Crystal record: Li2C2N2SeS (P1)

This crystal was modelled from CuCNS (R3m) by replacing 50% of the S by Se in an ordered pattern, then replacing Cu by Li, then rearranging the S and Se atoms into a pattern of space group P1.

Method
Structure relaxed by HSE06 in our DFT code. Also run on that structure: r2SCAN+SOC (our DFT code).

Computing times, on virtual CPUs of a shared AMD EPYC server
Method | k-points | One run
HSE06 (our DFT code) | 3×3×3 | 2.2 min on 4 CPUs
HSE06 (VASP) | 2×2×2 | not given
r2SCAN (our DFT code) | 3×3×3 | 2 min on 1 CPU
r2SCAN+SOC (our DFT code) | 3×3×3 | 2.5 min on 8 CPUs
r2SCANh (our DFT code) | 2×2×2 | 70 s on 2 CPUs
One run is the wall time to compute the 24-atom cell from scratch, at fixed geometry with those k-points, plus any analysis of its bands, orbitals and charges, which differs between methods. Semilocal runs correct the energies, forces and stresses of HSE06 (VASP) for a coarse k-mesh, and a single run's time leaves them out.

The formation energy's elemental references include diamond-cubic C and the S8 molecule.

Properties
Method | Band gap (eV) | Formation energy (eV/atom) | Volume per atom (Å³)
HSE06 | 5.36 | −0.339 | 22.21
r2SCAN+SOC | 4.57 | n/a | n/a

In HSE06 the gap is nearly direct in this ordered cell; the valence edge is mainly Se p; the conduction edge is mainly C p and N p.

Stability
At 0 K, the machine-learned potential SevenNet-0 finds no imaginary vibration at the zone centre.

Structure
Triclinic, P1 (No. 1), with a = 7.409 Å, b = 8.581 Å, c = 8.665 Å, α = 104.6°, β = 90.0°, γ = 91.0°
C (0.685, 0.742, 0.932), (0.016, 0.416, 0.614), (0.361, 0.082, 0.276), (0.027, 0.413, 0.099), (0.349, 0.080, 0.770), (0.690, 0.754, 0.449)
N (0.805, 0.834, 0.953), (0.131, 0.512, 0.640), (0.480, 0.174, 0.302), (0.147, 0.504, 0.120), (0.464, 0.176, 0.791), (0.805, 0.850, 0.474)
S (0.514, 0.610, 0.901), (0.852, 0.278, 0.577), (0.182, 0.944, 0.738)
Se (0.175, 0.937, 0.238), (0.839, 0.271, 0.066), (0.510, 0.605, 0.409)
Li (0.000, 0.991, 0.991), (0.326, 0.670, 0.678), (0.678, 0.328, 0.345), (0.658, 0.335, 0.826), (0.002, 0.006, 0.514), (0.343, 0.660, 0.160)